Relaxed structures: Cr3Pt

Hydrostatic pressure was applied to Cr3Pt. The atoms and the lattice relaxed at each pressure.

Cr3Pt (Pm-3n), at 2.5 GPa, relaxed in r2SCAN (VASP):
{"group": "Pm-3n", "cell": {"a": 4.616}, "sites": [["Cr", "6c", 0, 0.5, 0.25], ["Pt", "2a", 0, 0, 0]]}

Cr3Pt (Pm-3n), at 2.5 GPa, relaxed in PBEsol (VASP):
{"group": "Pm-3n", "cell": {"a": 4.6}, "sites": [["Cr", "6c", 0, 0.5, 0.25], ["Pt", "2a", 0, 0, 0]]}

Cr3Pt (Pm-3n), at 5 GPa, relaxed in r2SCAN (VASP):
{"group": "Pm-3n", "cell": {"a": 4.603}, "sites": [["Cr", "6c", 0, 0.5, 0.25], ["Pt", "2a", 0, 0, 0]]}

Cr3Pt (Pm-3n), at 5 GPa, relaxed in PBEsol (VASP):
{"group": "Pm-3n", "cell": {"a": 4.587}, "sites": [["Cr", "6c", 0, 0.5, 0.25], ["Pt", "2a", 0, 0, 0]]}

Cr3Pt (Pm-3n), at 10 GPa, relaxed in r2SCAN (VASP):
{"group": "Pm-3n", "cell": {"a": 4.579}, "sites": [["Cr", "6c", 0, 0.5, 0.25], ["Pt", "2a", 0, 0, 0]]}

Cr3Pt (Pm-3n), at 10 GPa, relaxed in PBEsol (VASP):
{"group": "Pm-3n", "cell": {"a": 4.563}, "sites": [["Cr", "6c", 0, 0.5, 0.25], ["Pt", "2a", 0, 0, 0]]}
